Relaxed structures: ZrB2

In ZrB2, one Zr atom in 18 was replaced by Ni or Pd. All runs used one cell of 54 atoms, in which the atoms and the lattice relaxed.

ZrB2 (P-3m1), relaxed in HSE06:
{"group": "P-3m1", "cell": {"a": 3.159, "c": 3.524}, "sites": [["B", "2d", "1/3", "2/3", 0.5002], ["Zr", "1a", 0, 0, 0]]}

ZrB2 (P-3m1), relaxed in HISS:
{"group": "P-3m1", "cell": {"a": 3.152, "c": 3.518}, "sites": [["B", "2d", "1/3", "2/3", 0.5002], ["Zr", "1a", 0, 0, 0]]}

Ni substituting for Zr in ZrB2 (P-3m1), 1 in 18, relaxed in r2SCAN:
{"group": "R3m", "cell": {"a": 9.473, "c": 21.342}, "sites": [["B", "9b", 0.1098, 0.5549, 0.4172], ["B", "9b", 0.1099, 0.2198, 0.0844], ["B", "9b", 0.1104, 0.5552, 0.9178], ["B", "9b", 0.1107, 0.5554, 0.0834], ["B", "9b", 0.111, 0.5555, 0.2505], ["B", "9b", 0.111, 0.2221, 0.9156], ["B", "9b", 0.2195, 0.1097, 0.0842], ["B", "9b", 0.2217, 0.4435, 0.0841], ["B", "9b", 0.2218, 0.4436, 0.4165], ["B", "9b", 0.222, 0.4439, 0.251], ["B", "9b", 0.2221, 0.4441, 0.9173], ["B", "9b", 0.2221, 0.111, 0.9153], ["Ni", "3a", 0, 0, 0.9685], ["Zr", "3a", 0, 0, 0.1683], ["Zr", "3a", 0, 0, 0.3341], ["Zr", "3a", 0, 0, 0.5005], ["Zr", "3a", 0, 0, 0.6671], ["Zr", "3a", 0, 0, 0.8321], ["Zr", "18c", 0, 0.3337, 0.5006], ["Zr", "18c", 0.005, 0.3383, 0.6672]]}

Ni substituting for Zr in ZrB2 (P-3m1), 1 in 18, relaxed in PBEsol:
{"group": "R3m", "cell": {"a": 9.434, "c": 21.069}, "sites": [["B", "9b", 0.1098, 0.5549, 0.4166], ["B", "9b", 0.11, 0.22, 0.084], ["B", "9b", 0.1104, 0.5552, 0.9172], ["B", "9b", 0.1107, 0.5554, 0.0828], ["B", "9b", 0.1109, 0.5555, 0.2499], ["B", "9b", 0.1109, 0.2219, 0.9151], ["B", "9b", 0.2197, 0.1098, 0.0837], ["B", "9b", 0.2217, 0.4434, 0.0835], ["B", "9b", 0.2218, 0.4437, 0.4159], ["B", "9b", 0.2219, 0.111, 0.9149], ["B", "9b", 0.222, 0.444, 0.2504], ["B", "9b", 0.222, 0.444, 0.9168], ["Ni", "3a", 0, 0, 0.9706], ["Zr", "3a", 0, 0, 0.1678], ["Zr", "3a", 0, 0, 0.3335], ["Zr", "3a", 0, 0, 0.4999], ["Zr", "3a", 0, 0, 0.6665], ["Zr", "3a", 0, 0, 0.8316], ["Zr", "18c", 0, 0.3336, 0.5], ["Zr", "18c", 0.0048, 0.338, 0.6666]]}

Ni substituting for Zr in ZrB2 (P-3m1), 1 in 18, relaxed in HSE06:
{"group": "R3m", "cell": {"a": 9.451, "c": 21.179}, "sites": [["B", "9b", 0.1099, 0.5549, 0.4167], ["B", "9b", 0.11, 0.22, 0.084], ["B", "9b", 0.1104, 0.5552, 0.9172], ["B", "9b", 0.1107, 0.5554, 0.0829], ["B", "9b", 0.111, 0.5555, 0.2499], ["B", "9b", 0.111, 0.5555, 0.5817], ["B", "9b", 0.2197, 0.1098, 0.0838], ["B", "9b", 0.2217, 0.4435, 0.0836], ["B", "9b", 0.2218, 0.4437, 0.416], ["B", "9b", 0.222, 0.4439, 0.2505], ["B", "9b", 0.222, 0.444, 0.9168], ["B", "9b", 0.2222, 0.4444, 0.5814], ["Ni", "3a", 0, 0, 0.9686], ["Zr", "3a", 0, 0, 0.1678], ["Zr", "3a", 0, 0, 0.3336], ["Zr", "3a", 0, 0, 0.5], ["Zr", "3a", 0, 0, 0.6665], ["Zr", "3a", 0, 0, 0.8317], ["Zr", "18c", 0, 0.3337, 0.5001], ["Zr", "18c", 0.005, 0.3382, 0.6666]]}

Ni substituting for Zr in ZrB2 (P-3m1), 1 in 18, relaxed in HISS:
{"group": "R3m", "cell": {"a": 9.428, "c": 21.149}, "sites": [["B", "9b", 0.1099, 0.5549, 0.4172], ["B", "9b", 0.11, 0.22, 0.0845], ["B", "9b", 0.1104, 0.5552, 0.9178], ["B", "9b", 0.1107, 0.5554, 0.0834], ["B", "9b", 0.1109, 0.5555, 0.2504], ["B", "9b", 0.111, 0.5555, 0.5821], ["B", "9b", 0.2196, 0.1098, 0.0843], ["B", "9b", 0.2217, 0.4435, 0.0842], ["B", "9b", 0.2218, 0.4437, 0.4165], ["B", "9b", 0.222, 0.4439, 0.251], ["B", "9b", 0.222, 0.444, 0.9173], ["B", "9b", 0.2222, 0.4443, 0.5818], ["Ni", "3a", 0, 0, 0.9683], ["Zr", "3a", 0, 0, 0.1684], ["Zr", "3a", 0, 0, 0.3341], ["Zr", "3a", 0, 0, 0.5006], ["Zr", "3a", 0, 0, 0.667], ["Zr", "3a", 0, 0, 0.8322], ["Zr", "18c", 0, 0.3337, 0.5006], ["Zr", "18c", 0.005, 0.3383, 0.6671]]}

Pd substituting for Zr in ZrB2 (P-3m1), 1 in 18, relaxed in r2SCAN:
{"group": "R-3m", "cell": {"a": 9.488, "c": 21.318}, "sites": [["B", "18h", 0.1104, 0.5552, 0.9172], ["B", "18h", 0.1105, 0.5552, 0.4167], ["B", "18h", 0.1107, 0.5554, 0.0829], ["B", "18h", 0.1107, 0.5554, 0.2499], ["B", "18h", 0.1109, 0.5554, 0.7516], ["B", "18h", 0.111, 0.2221, 0.9156], ["Pd", "3a", 0, 0, 0], ["Zr", "3b", 0, 0, 0.5], ["Zr", "6c", 0, 0, 0.1677], ["Zr", "6c", 0, 0, 0.3334], ["Zr", "18f", 0, 0.3301, 0], ["Zr", "18g", 0, 0.3334, 0.5]]}

Pd substituting for Zr in ZrB2 (P-3m1), 1 in 18, relaxed in PBEsol:
{"group": "R-3m", "cell": {"a": 9.452, "c": 21.035}, "sites": [["B", "18h", 0.1105, 0.5552, 0.9172], ["B", "18h", 0.1105, 0.5552, 0.4167], ["B", "18h", 0.1107, 0.5553, 0.2499], ["B", "18h", 0.1107, 0.5554, 0.0829], ["B", "18h", 0.1108, 0.5554, 0.7515], ["B", "18h", 0.111, 0.222, 0.9157], ["Pd", "3a", 0, 0, 0], ["Zr", "3b", 0, 0, 0.5], ["Zr", "6c", 0, 0, 0.1677], ["Zr", "6c", 0, 0, 0.3334], ["Zr", "18f", 0, 0.3304, 0], ["Zr", "18g", 0, 0.3334, 0.5]]}

Pd substituting for Zr in ZrB2 (P-3m1), 1 in 18, relaxed in HSE06:
{"group": "R-3m", "cell": {"a": 9.469, "c": 21.137}, "sites": [["B", "18h", 0.1104, 0.5552, 0.7517], ["B", "18h", 0.1105, 0.5553, 0.9172], ["B", "18h", 0.1106, 0.5553, 0.4169], ["B", "18h", 0.1107, 0.5553, 0.083], ["B", "18h", 0.1107, 0.5554, 0.2498], ["B", "18h", 0.111, 0.5555, 0.5823], ["Pd", "3a", 0, 0, 0], ["Zr", "3b", 0, 0, 0.5], ["Zr", "6c", 0, 0, 0.1676], ["Zr", "6c", 0, 0, 0.3334], ["Zr", "18f", 0, 0.3301, 0], ["Zr", "18g", 0, 0.3333, 0.5]]}

Pd substituting for Zr in ZrB2 (P-3m1), 1 in 18, relaxed in HISS:
{"group": "R-3m", "cell": {"a": 9.447, "c": 21.107}, "sites": [["B", "18h", 0.1103, 0.5552, 0.7518], ["B", "18h", 0.1106, 0.5553, 0.9171], ["B", "18h", 0.1106, 0.5553, 0.4169], ["B", "18h", 0.1107, 0.5553, 0.083], ["B", "18h", 0.1107, 0.5553, 0.2498], ["B", "18h", 0.1109, 0.5554, 0.5823], ["Pd", "3a", 0, 0, 0], ["Zr", "3b", 0, 0, 0.5], ["Zr", "6c", 0, 0, 0.1675], ["Zr", "6c", 0, 0, 0.3334], ["Zr", "18f", 0, 0.3301, 0], ["Zr", "18g", 0, 0.3333, 0.5]]}
